Relaxed structures: Y2InN3

Superlattices of Y2InN3 and Y2AlN3 were built with (001) interfaces. Each has n planes of In and then n of Al, and n was varied. Indices refer to the conventional cell of the ordered crystal (Immm). On the cubic axes of the simpler crystal in which Y and In aren't told apart, (001) is of the type {110}. Each stands free: its atoms and lattice relaxed, so the two kinds of layer share one in-plane lattice. The two pure crystals are given unstrained, in the same structure.

Y2AlN3 (Immm), unstable to distortion according to a learned potential, relaxed in PBE (VASP):
{"group": "Immm", "cell": {"a": 3.266, "b": 4.835, "c": 9.793}, "sites": [["Al", "2a", 0, 0, 0], ["N", "2d", 0, 0.5, 0], ["N", "4j", 0, 0.5, 0.352], ["Y", "4i", 0, 0, 0.3342]]}
